Relaxed structures: LaRh2P2

Films of LaRh2P2 with (100) faces were cut to different thicknesses. Each has the bulk's composition, and bare surfaces. Indices refer to the conventional cell of the ordered crystal (I4/mmm). The in-plane lattice was held at the bulk's, and all atoms relaxed.

The (100) surface of LaRh2P2 (I4/mmm), 4.1 Å film, relaxed in r2SCAN:
20
Lattice="19.2945 0 0 0 4.1964 0 0 0 15.0732" pbc="T T F"
P 4.784 0 6.359
P 14.511 0 6.359
Rh 9.647 0 6.565
P 1.365 2.098 6.621
Rh 3.763 2.098 6.604
La 7.189 2.098 6.561
La 12.105 2.098 6.561
Rh 15.532 2.098 6.604
P 17.929 2.098 6.621
Rh 0 0 6.71
Rh 9.647 2.098 8.363
La 2.458 0 8.513
Rh 5.884 0 8.47
P 8.282 0 8.453
P 11.012 0 8.453
Rh 13.41 0 8.47
La 16.836 0 8.513
Rh 0 2.098 8.508
P 4.864 2.098 8.714
P 14.431 2.098 8.714

The (100) surface of LaRh2P2 (I4/mmm), 4.1 Å film, relaxed in PBEsol:
20
Lattice="19.2125 0 0 0 4.1467 0 0 0 15.0732" pbc="T T F"
P 4.777 0 6.351
P 14.435 0 6.351
Rh 9.606 0 6.594
P 1.351 2.074 6.567
Rh 3.738 2.074 6.612
La 7.164 2.074 6.601
La 12.049 2.074 6.601
Rh 15.475 2.074 6.612
P 17.862 2.074 6.567
Rh 0 0 6.683
Rh 9.606 2.074 8.39
La 2.442 0 8.472
Rh 5.869 0 8.462
P 8.255 0 8.506
P 10.957 0 8.506
Rh 13.344 0 8.462
La 16.77 0 8.472
Rh 0 2.074 8.48
P 4.829 2.074 8.723
P 14.384 2.074 8.723

The (100) surface of LaRh2P2 (I4/mmm), 6.2 Å film, relaxed in r2SCAN:
30
Lattice="19.2945 0 0 0 4.1964 0 0 0 17.1465" pbc="T T F"
P 4.874 0 6.292
P 14.421 0 6.292
Rh 3.822 2.098 6.533
La 7.214 2.098 6.521
La 12.081 2.098 6.521
Rh 15.472 2.098 6.533
P 1.335 2.098 6.577
P 17.96 2.098 6.577
Rh 0 0 6.652
Rh 9.647 0 6.77
La 2.404 0 8.573
Rh 5.808 0 8.573
P 8.185 0 8.573
P 11.11 0 8.573
Rh 13.487 0 8.573
La 16.89 0 8.573
Rh 0 2.098 8.573
P 4.849 2.098 8.573
Rh 9.647 2.098 8.573
P 14.445 2.098 8.573
Rh 9.647 0 10.376
Rh 0 0 10.495
P 1.335 2.098 10.569
Rh 3.822 2.098 10.614
La 7.214 2.098 10.625
La 12.081 2.098 10.625
Rh 15.472 2.098 10.614
P 17.96 2.098 10.569
P 4.874 0 10.855
P 14.421 0 10.855

The (100) surface of LaRh2P2 (I4/mmm), 6.2 Å film, relaxed in PBEsol:
30
Lattice="19.2125 0 0 0 4.1467 0 0 0 17.1465" pbc="T T F"
P 4.862 0 6.331
P 14.35 0 6.331
Rh 3.791 2.074 6.536
La 7.191 2.074 6.546
La 12.022 2.074 6.546
Rh 15.422 2.074 6.536
P 1.336 2.074 6.594
P 17.877 2.074 6.594
Rh 0 0 6.669
Rh 9.606 0 6.763
La 2.401 0 8.573
Rh 5.797 0 8.573
P 8.159 0 8.573
P 11.054 0 8.573
Rh 13.415 0 8.573
La 16.812 0 8.573
Rh 0 2.074 8.573
P 4.82 2.074 8.573
Rh 9.606 2.074 8.573
P 14.392 2.074 8.573
Rh 9.606 0 10.384
Rh 0 0 10.477
P 1.336 2.074 10.552
Rh 3.791 2.074 10.61
La 7.191 2.074 10.601
La 12.022 2.074 10.601
Rh 15.422 2.074 10.61
P 17.877 2.074 10.552
P 4.862 0 10.815
P 14.35 0 10.815

The (100) surface of LaRh2P2 (I4/mmm), 8.3 Å film, relaxed in r2SCAN:
40
Lattice="19.2945 0 0 0 4.1964 0 0 0 19.2197" pbc="T T F"
P 4.891 0 6.269
P 14.404 0 6.269
Rh 3.802 2.098 6.43
Rh 15.493 2.098 6.43
La 7.226 2.098 6.548
La 12.068 2.098 6.548
P 1.295 2.098 6.584
P 18 2.098 6.584
Rh 0 0 6.667
Rh 9.647 0 6.798
La 2.453 0 8.486
La 16.842 0 8.486
P 4.811 2.098 8.475
P 14.483 2.098 8.475
Rh 5.832 0 8.551
P 8.225 0 8.644
P 11.07 0 8.644
Rh 13.462 0 8.551
Rh 0 2.098 8.631
Rh 9.647 2.098 8.652
Rh 0 0 10.567
Rh 9.647 0 10.589
P 1.422 2.098 10.576
P 17.872 2.098 10.576
P 4.836 0 10.745
P 14.458 0 10.745
Rh 3.815 2.098 10.669
La 7.195 2.098 10.734
La 12.1 2.098 10.734
Rh 15.48 2.098 10.669
Rh 0 2.098 12.422
P 8.353 0 12.636
P 10.942 0 12.636
Rh 9.647 2.098 12.553
La 2.421 0 12.672
La 16.874 0 12.672
Rh 5.845 0 12.79
Rh 13.449 0 12.79
P 4.756 2.098 12.951
P 14.538 2.098 12.951

The (100) surface of LaRh2P2 (I4/mmm), 8.3 Å film, relaxed in PBEsol:
40
Lattice="19.2125 0 0 0 4.1467 0 0 0 19.2197" pbc="T T F"
P 4.867 0 6.323
P 14.346 0 6.323
Rh 3.766 2.074 6.446
Rh 15.447 2.074 6.446
P 1.303 2.074 6.612
La 7.199 2.074 6.588
La 12.013 2.074 6.588
P 17.91 2.074 6.612
Rh 0 0 6.696
Rh 9.606 0 6.801
La 2.441 0 8.508
La 16.771 0 8.508
P 4.782 2.074 8.486
P 14.43 2.074 8.486
Rh 5.82 0 8.564
Rh 13.392 0 8.564
Rh 0 2.074 8.635
P 8.194 0 8.651
P 11.019 0 8.651
Rh 9.606 2.074 8.655
Rh 0 0 10.565
Rh 9.606 0 10.585
P 1.413 2.074 10.568
P 17.8 2.074 10.568
P 4.824 0 10.734
P 14.389 0 10.734
Rh 3.786 2.074 10.656
La 7.165 2.074 10.711
La 12.048 2.074 10.711
Rh 15.426 2.074 10.656
Rh 0 2.074 12.419
Rh 9.606 2.074 12.524
La 2.407 0 12.632
P 8.304 0 12.608
P 10.909 0 12.608
La 16.805 0 12.632
Rh 5.841 0 12.773
Rh 13.372 0 12.773
P 4.739 2.074 12.896
P 14.473 2.074 12.896
